Relaxed structures: Al2Se3

Biaxial strain was applied to Al2Se3 in the (0001) plane. Positive strain is tensile. The atoms and the rest of the lattice relaxed, so that the only stress is the imposed one.

Al2Se3 (R3), relaxed in PBE+D4 (CP2K):
{"group": "R3", "cell": {"a": 6.638, "c": 19.128}, "sites": [["Al", "3a", 0, 0, 0.3553], ["Al", "9b", 0.0119, 0.3359, 0.49], ["Se", "3a", 0, 0, 0.2136], ["Se", "3a", 0, 0, 0.5487], ["Se", "3a", 0, 0, 0.8844], ["Se", "9b", 0.0197, 0.3365, 0.7038]]}

Al2Se3 (R3), +0.75% biaxial strain in the (0001) plane, relaxed in r2SCAN (VASP):
{"group": "R3", "cell": {"a": 6.754, "c": 19.209}, "sites": [["Al", "3a", 0, 0, 0.3545], ["Al", "9b", 0, 0.3433, 0.1575], ["Se", "3a", 0, 0, 0.2127], ["Se", "3a", 0, 0, 0.5469], ["Se", "3a", 0, 0, 0.8801], ["Se", "9b", 0.0126, 0.34, 0.7055]]}

Al2Se3 (R3), +0.75% biaxial strain in the (0001) plane, relaxed in PBEsol (VASP):
{"group": "R3", "cell": {"a": 6.695, "c": 19.017}, "sites": [["Al", "3a", 0, 0, 0.3554], ["Al", "9b", 0.0112, 0.3352, 0.4905], ["Se", "3a", 0, 0, 0.2136], ["Se", "3a", 0, 0, 0.5484], ["Se", "3a", 0, 0, 0.8836], ["Se", "9b", 0.0182, 0.3392, 0.7036]]}

Al2Se3 (R3), +0.75% biaxial strain in the (0001) plane, relaxed in PBE+D4 (CP2K):
{"group": "R3", "cell": {"a": 6.686, "c": 19.069}, "sites": [["Al", "3a", 0, 0, 0.6449], ["Al", "9b", 0.0021, 0.3454, 0.8431], ["Se", "3a", 0, 0, 0.1159], ["Se", "3a", 0, 0, 0.4512], ["Se", "3a", 0, 0, 0.7866], ["Se", "9b", 0.0038, 0.3512, 0.6296]]}

Al2Se3 (R3), +1.5% biaxial strain in the (0001) plane, relaxed in r2SCAN (VASP):
{"group": "R3", "cell": {"a": 6.804, "c": 19.142}, "sites": [["Al", "3a", 0, 0, 0.3542], ["Al", "9b", 0.0006, 0.3441, 0.1578], ["Se", "3a", 0, 0, 0.2125], ["Se", "3a", 0, 0, 0.5471], ["Se", "3a", 0, 0, 0.8797], ["Se", "9b", 0.0111, 0.3411, 0.7054]]}

Al2Se3 (R3), +1.5% biaxial strain in the (0001) plane, relaxed in PBEsol (VASP):
{"group": "R3", "cell": {"a": 6.745, "c": 18.945}, "sites": [["Al", "3a", 0, 0, 0.3552], ["Al", "9b", 0.0114, 0.3346, 0.4909], ["Se", "3a", 0, 0, 0.2134], ["Se", "3a", 0, 0, 0.5486], ["Se", "3a", 0, 0, 0.8833], ["Se", "9b", 0.0166, 0.3403, 0.7034]]}

Al2Se3 (R3), +1.5% biaxial strain in the (0001) plane, relaxed in PBE+D4 (CP2K):
{"group": "R3", "cell": {"a": 6.736, "c": 19.007}, "sites": [["Al", "3a", 0, 0, 0.6451], ["Al", "9b", 0.0016, 0.3456, 0.8427], ["Se", "3a", 0, 0, 0.1162], ["Se", "3a", 0, 0, 0.4511], ["Se", "3a", 0, 0, 0.7869], ["Se", "9b", 0.0045, 0.3494, 0.6297]]}

Al2Se3 (R3), +2.25% biaxial strain in the (0001) plane, relaxed in r2SCAN (VASP):
{"group": "R3", "cell": {"a": 6.855, "c": 19.071}, "sites": [["Al", "3a", 0, 0, 0.3539], ["Al", "9b", 0.0012, 0.3449, 0.1582], ["Se", "3a", 0, 0, 0.2123], ["Se", "3a", 0, 0, 0.5474], ["Se", "3a", 0, 0, 0.8793], ["Se", "9b", 0.0096, 0.3425, 0.7053]]}

Al2Se3 (R3), +2.25% biaxial strain in the (0001) plane, relaxed in PBEsol (VASP):
{"group": "R3", "cell": {"a": 6.795, "c": 18.873}, "sites": [["Al", "3a", 0, 0, 0.645], ["Al", "9b", 0.0007, 0.3448, 0.8421], ["Se", "3a", 0, 0, 0.1171], ["Se", "3a", 0, 0, 0.4512], ["Se", "3a", 0, 0, 0.7869], ["Se", "9b", 0.0066, 0.3249, 0.9634]]}

Al2Se3 (R3), +2.25% biaxial strain in the (0001) plane, relaxed in PBE+D4 (CP2K):
{"group": "R3", "cell": {"a": 6.786, "c": 18.944}, "sites": [["Al", "3a", 0, 0, 0.6453], ["Al", "9b", 0.0011, 0.3458, 0.8424], ["Se", "3a", 0, 0, 0.1165], ["Se", "3a", 0, 0, 0.4509], ["Se", "3a", 0, 0, 0.7872], ["Se", "9b", 0.0053, 0.3476, 0.6298]]}

Al2Se3 (R3), +2.25% biaxial strain in the (0001) plane, other dimensions held, relaxed in r2SCAN (VASP):
{"group": "R3", "cell": {"a": 6.855, "c": 19.283}, "sites": [["Al", "3a", 0, 0, 0.355], ["Al", "9b", 0.0013, 0.344, 0.1578], ["Se", "3a", 0, 0, 0.2124], ["Se", "3a", 0, 0, 0.5464], ["Se", "3a", 0, 0, 0.8783], ["Se", "9b", 0.0098, 0.3429, 0.706]]}

Al2Se3 (R3), +2.25% biaxial strain in the (0001) plane, other dimensions held, relaxed in PBEsol (VASP):
{"group": "R3", "cell": {"a": 6.795, "c": 19.091}, "sites": [["Al", "3a", 0, 0, 0.6442], ["Al", "9b", 0.0005, 0.3437, 0.8425], ["Se", "3a", 0, 0, 0.1182], ["Se", "3a", 0, 0, 0.4522], ["Se", "3a", 0, 0, 0.7867], ["Se", "9b", 0.0064, 0.3244, 0.9626]]}

Al2Se3 (R3), +2.25% biaxial strain in the (0001) plane, other dimensions held, relaxed in PBE+D4 (CP2K):
{"group": "R3", "cell": {"a": 6.786, "c": 19.127}, "sites": [["Al", "3a", 0, 0, 0.6447], ["Al", "9b", 0.0009, 0.3449, 0.8427], ["Se", "3a", 0, 0, 0.1174], ["Se", "3a", 0, 0, 0.4516], ["Se", "3a", 0, 0, 0.7871], ["Se", "9b", 0.0057, 0.3479, 0.6292]]}
